Relaxed structures: MgCdSn2O6

The amount of Al in MgCdSn2O6 was varied, by putting it in place of one Sn atom (site 1 of 2) in cells of 40 and 20 atoms. In each cell the atoms and the lattice relaxed.

Al substituting for Sn (site 1 of 2) in MgCdSn2O6 (R3), 12.5% Al, spin-polarized, relaxed in PBEsol (VASP):
{"group": "R3", "cell": {"a": 10.703, "c": 14.37}, "sites": [["Al", "3a", 0, 0, 0.1536], ["Cd", "3a", 0, 0, 0.3625], ["Cd", "9b", 0.1676, 0.3401, 0.7047], ["Mg", "3a", 0, 0, 0.6425], ["Mg", "9b", 0.1662, 0.8328, 0.9766], ["O", "9b", 0.0089, 0.8308, 0.5776], ["O", "9b", 0.0123, 0.335, 0.5779], ["O", "9b", 0.0325, 0.1672, 0.0878], ["O", "9b", 0.0336, 0.6805, 0.0825], ["O", "9b", 0.147, 0.4647, 0.0836], ["O", "9b", 0.1523, 0.1431, 0.2405], ["O", "9b", 0.1537, 0.0187, 0.7506], ["O", "9b", 0.1642, 0.6769, 0.5771], ["Sn", "3a", 0, 0, 0.8515], ["Sn", "9b", 0.0018, 0.5012, 0.1529], ["Sn", "9b", 0.0087, 0.5049, 0.8516]]}

Al substituting for Sn (site 1 of 2) in MgCdSn2O6 (R3), 25% Al, spin-polarized, relaxed in PBEsol (VASP):
20
Lattice="2.6524 4.5941 0 2.6524 -4.5941 0 0 -3.0627 -9.5432" pbc="T T T"
Cd 2.652 -4.594 -8.919
O 3.685 -2.755 -8.299
O 1.077 -1.814 -8.299
O 3.196 -0.026 -8.299
Al 2.652 1.531 -7.364
Sn 2.652 -1.531 -6.907
O 1.582 -3.116 -6.114
O 4.56 -1.666 -6.114
O 1.815 0.188 -6.114
Mg 2.652 -4.594 -5.152
Cd 2.652 1.531 -4.392
O 3.264 -3.187 -3.585
O 0.912 -1.233 -3.585
O 3.78 -0.173 -3.585
Sn 2.652 -1.531 -2.565
Sn 2.652 -4.594 -2.103
O 1.808 -2.943 -1.255
O 4.298 -1.557 -1.255
O 1.852 -0.094 -1.255
Mg 2.652 1.531 -0.272

Al substituting for Sn (site 1 of 2) in MgCdSn2O6 (R3), 25% Al, spin-polarized, relaxed in r2SCAN (VASP):
20
Lattice="2.6477 4.586 0 2.6477 -4.586 0 0 -3.0573 -9.5389" pbc="T T T"
Cd 2.648 -4.586 -8.914
O 3.684 -2.742 -8.289
O 1.079 -1.819 -8.289
O 3.18 -0.025 -8.289
Al 2.648 1.529 -7.365
Sn 2.648 -1.529 -6.913
O 1.586 -3.11 -6.112
O 4.548 -1.657 -6.112
O 1.809 0.181 -6.112
Mg 2.648 -4.586 -5.14
Cd 2.648 1.529 -4.388
O 3.25 -3.177 -3.578
O 0.919 -1.226 -3.578
O 3.774 -0.183 -3.578
Sn 2.648 -1.529 -2.556
Sn 2.648 -4.586 -2.112
O 1.802 -2.943 -1.262
O 4.295 -1.553 -1.262
O 1.845 -0.089 -1.262
Mg 2.648 1.529 -0.277
